Relaxed structures: CoNiGeSi

Films of CoNiGeSi with (010) faces were cut to different thicknesses. Each has the bulk's composition, and bare surfaces. Indices refer to the conventional cell of the ordered crystal (Pmn21). The in-plane lattice was held at the bulk's, and all atoms relaxed.

The (010) surface of CoNiGeSi (Pmn21), 5.3 Å film, relaxed in PBEsol:
8
Lattice="5.7835 0 0 0 3.2089 0 0 0 17.6424" pbc="T T F"
Ge 0.39 1.604 6.549
Ni 1.836 0 7.571
Co 4.038 1.604 7.564
Si 5.303 0 8.476
Si 2.411 1.604 9.166
Co 1.146 0 10.078
Ni 4.728 1.604 10.071
Ge 3.282 0 11.094

The (010) surface of CoNiGeSi (Pmn21), 5.3 Å film, relaxed in r2SCAN:
8
Lattice="5.8032 0 0 0 3.2707 0 0 0 17.6424" pbc="T T F"
Ge 0.402 1.635 6.573
Ni 1.81 0 7.587
Co 4.073 1.635 7.593
Si 5.321 0 8.463
Si 2.419 1.635 9.179
Co 1.172 0 10.049
Ni 4.712 1.635 10.055
Ge 3.304 0 11.07

The (010) surface of CoNiGeSi (Pmn21), 10.5 Å film, relaxed in PBEsol:
16
Lattice="5.7835 0 0 0 3.2089 0 0 0 22.909" pbc="T T F"
Ge 0.432 1.604 6.551
Co 4.037 1.604 7.541
Ni 1.86 0 7.591
Si 5.303 0 8.439
Si 2.435 1.604 9.151
Ni 4.674 1.604 10.048
Co 1.086 0 10.092
Ge 3.307 0 11.132
Ge 0.416 1.604 11.777
Co 3.977 1.604 12.818
Ni 1.782 0 12.861
Si 5.327 0 13.758
Si 2.411 1.604 14.47
Ni 4.752 1.604 15.318
Co 1.145 0 15.368
Ge 3.324 0 16.358

The (010) surface of CoNiGeSi (Pmn21), 10.5 Å film, relaxed in r2SCAN:
16
Lattice="5.8032 0 0 0 3.2707 0 0 0 22.909" pbc="T T F"
Ge 0.439 1.635 6.61
Ni 1.836 0 7.634
Co 4.072 1.635 7.601
Si 5.321 0 8.461
Si 2.437 1.635 9.176
Co 1.112 0 10.111
Ni 4.675 1.635 10.076
Ge 3.323 0 11.129
Ge 0.422 1.635 11.78
Ni 1.773 0 12.833
Co 4.013 1.635 12.798
Si 5.338 0 13.733
Si 2.419 1.635 14.448
Co 1.17 0 15.308
Ni 4.737 1.635 15.276
Ge 3.34 0 16.299

The (010) surface of CoNiGeSi (Pmn21), 15.8 Å film, relaxed in PBEsol:
24
Lattice="5.7835 0 0 0 3.2089 0 0 0 28.1757" pbc="T T F"
Ge 0.436 1.604 6.55
Ni 1.864 0 7.589
Co 4.048 1.604 7.553
Si 5.315 0 8.443
Si 2.433 1.604 9.142
Co 1.095 0 10.098
Ni 4.669 1.604 10.058
Ge 3.303 0 11.128
Ge 0.427 1.604 11.765
Co 3.999 1.604 12.796
Ni 1.784 0 12.868
Si 5.328 0 13.738
Si 2.436 1.604 14.437
Ni 4.676 1.604 15.308
Co 1.107 0 15.38
Ge 3.319 0 16.41
Ge 0.411 1.604 17.048
Ni 1.777 0 18.118
Co 3.987 1.604 18.078
Si 5.325 0 19.034
Si 2.423 1.604 19.733
Co 1.157 0 20.622
Ni 4.756 1.604 20.586
Ge 3.327 0 21.626

The (010) surface of CoNiGeSi (Pmn21), 15.8 Å film, relaxed in r2SCAN:
24
Lattice="5.8032 0 0 0 3.2707 0 0 0 28.1757" pbc="T T F"
Ge 0.44 1.635 6.636
Co 4.079 1.635 7.634
Ni 1.84 0 7.66
Si 5.33 0 8.49
Si 2.437 1.635 9.197
Co 1.117 0 10.142
Ni 4.671 1.635 10.111
Ge 3.322 0 11.154
Ge 0.432 1.635 11.797
Co 4.032 1.635 12.811
Ni 1.778 0 12.871
Si 5.341 0 13.743
Si 2.439 1.635 14.433
Ni 4.68 1.635 15.305
Co 1.13 0 15.365
Ge 3.334 0 16.379
Ge 0.42 1.635 17.022
Co 4.019 1.635 18.034
Ni 1.77 0 18.065
Si 5.339 0 18.979
Si 2.428 1.635 19.686
Co 1.177 0 20.542
Ni 4.742 1.635 20.516
Ge 3.342 0 21.54
